Computed properties of Ag2SnF6 (P-31m)

This crystal was derived from Li2NbF6 (P-31m) by replacing Nb by Sn, then replacing Li by Ag.

The geometry is from PBE (420 eV cutoff) under symmetry constraints. Single-point runs followed with the hybrid HSE06. Values from the machine-learned potential SevenNet-0 follow a separate relaxation.

Computing times, on virtual CPUs of a shared Intel Xeon (Granite Rapids) server
Method | k-points | One run
PBE | 7×7×6 | 50 s on 1 CPU
HSE06 | 4×4×4 | 2.9 min on 1 CPU
SevenNet-0 | n/a | under 1 s on 1 CPU
One run is the wall time to compute the 9-atom cell from scratch, at fixed geometry with those k-points, plus any analysis of its bands, orbitals and charges, which differs between methods.

data_Ag2SnF6
_symmetry_space_group_name_H-M 'P-31m'
_symmetry_Int_Tables_number 162
_cell_length_a 5.749
_cell_length_b 5.749
_cell_length_c 5.139
_cell_angle_alpha 90
_cell_angle_beta 90
_cell_angle_gamma 120
loop_
_atom_site_label
_atom_site_fract_x
_atom_site_fract_y
_atom_site_fract_z
Ag1 0.3333 0.6667 0.5
F1 0 0.286 0.2249
Sn1 0 0 0

Ag has 6 F at 2.50 Å; Sn has 6 F at 2.01 Å.

Band gap (eV): PBE gives 1.23, HSE06 gives 3.20
Formation energy (eV/atom): PBE gives −1.837, SevenNet-0 gives −1.839
Volume per atom (Å³): PBE gives 16.35, SevenNet-0 gives 16.28
Harmonic-mean electron mass (m_e): PBE gives 0.470
Highest TO phonon at Γ (cm⁻¹): PBE gives 510, SevenNet-0 gives 492

In PBE the gap is indirect; the valence edge is mainly Ag d; the conduction edge is mainly Ag s.

At 0 K, PBE finds almost no stiffness against one strain.